Relaxed structures: SrCaPt

One point defect at a time was put into SrCaPt: Ca-on-Sr antisite; Pt vacancy. The perfect cell has 48 atoms. Its lattice was held, and the atoms relaxed.

SrCaPt (F-43m), relaxed in r2SCAN+rVV10:
{"group": "F-43m", "cell": {"a": 7.111}, "sites": [["Ca", "4b", 0, 0, 0.5], ["Pt", "4d", 0.25, 0.25, 0.75], ["Sr", "4a", 0, 0, 0]]}

A neutral Ca-on-Sr antisite in SrCaPt (F-43m), 48-atom cell, relaxed in r2SCAN:
{"group": "I-43m", "cell": {"a": 14.298}, "sites": [["Ca", "2a", 0, 0, 0], ["Ca", "8c", 0.25, 0.25, 0.75], ["Ca", "12d", 0, 0.25, 0.5], ["Ca", "12e", 0, 0, 0.2465], ["Pt", "8c", 0.1223, 0.1223, 0.1223], ["Pt", "24g", 0.1252, 0.1252, 0.6252], ["Sr", "6b", 0, 0, 0.5], ["Sr", "24g", 0.0003, 0.2496, 0.2496]]}

A neutral Ca-on-Sr antisite in SrCaPt (F-43m), 48-atom cell, relaxed in PBEsol:
{"group": "I-43m", "cell": {"a": 14.149}, "sites": [["Ca", "2a", 0, 0, 0], ["Ca", "8c", 0.2499, 0.2499, 0.2499], ["Ca", "12d", 0, 0.25, 0.5], ["Ca", "12e", 0, 0, 0.2469], ["Pt", "8c", 0.1224, 0.1224, 0.1224], ["Pt", "24g", 0.1252, 0.3748, 0.3748], ["Sr", "6b", 0, 0, 0.5], ["Sr", "24g", 0.0003, 0.2496, 0.2496]]}

A neutral Ca-on-Sr antisite in SrCaPt (F-43m), 48-atom cell, relaxed in r2SCAN+rVV10:
{"group": "I-43m", "cell": {"a": 14.222}, "sites": [["Ca", "2a", 0, 0, 0], ["Ca", "8c", 0.2499, 0.2499, 0.2499], ["Ca", "12d", 0, 0.25, 0.5], ["Ca", "12e", 0, 0, 0.2468], ["Pt", "8c", 0.1223, 0.1223, 0.1223], ["Pt", "24g", 0.1252, 0.1252, 0.6252], ["Sr", "6b", 0, 0, 0.5], ["Sr", "24g", 0.0003, 0.2496, 0.2496]]}

A neutral Pt vacancy in SrCaPt (F-43m), 48-atom cell, spin-polarized, relaxed in r2SCAN:
{"group": "I-43m", "cell": {"a": 14.298}, "sites": [["Ca", "8c", 0.145, 0.145, 0.145], ["Ca", "24g", 0.1283, 0.1283, 0.6348], ["Pt", "6b", 0, 0, 0.5], ["Pt", "24g", 0.0024, 0.2494, 0.2494], ["Sr", "8c", 0.1149, 0.1149, 0.8851], ["Sr", "24g", 0.1155, 0.3774, 0.6226]]}

A neutral Pt vacancy in SrCaPt (F-43m), 48-atom cell, spin-polarized, relaxed in PBEsol:
{"group": "I-43m", "cell": {"a": 14.149}, "sites": [["Ca", "8c", 0.1441, 0.1441, 0.1441], ["Ca", "24g", 0.128, 0.128, 0.6343], ["Pt", "6b", 0, 0, 0.5], ["Pt", "24g", 0.0021, 0.2492, 0.2492], ["Sr", "8c", 0.1149, 0.1149, 0.8851], ["Sr", "24g", 0.1158, 0.3773, 0.6227]]}

A neutral Pt vacancy in SrCaPt (F-43m), 48-atom cell, spin-polarized, relaxed in r2SCAN+rVV10:
{"group": "I-43m", "cell": {"a": 14.222}, "sites": [["Ca", "8c", 0.1443, 0.1443, 0.1443], ["Ca", "24g", 0.1279, 0.1279, 0.6343], ["Pt", "6b", 0, 0, 0.5], ["Pt", "24g", 0.0023, 0.2494, 0.2494], ["Sr", "8c", 0.115, 0.115, 0.885], ["Sr", "24g", 0.1159, 0.3772, 0.6228]]}
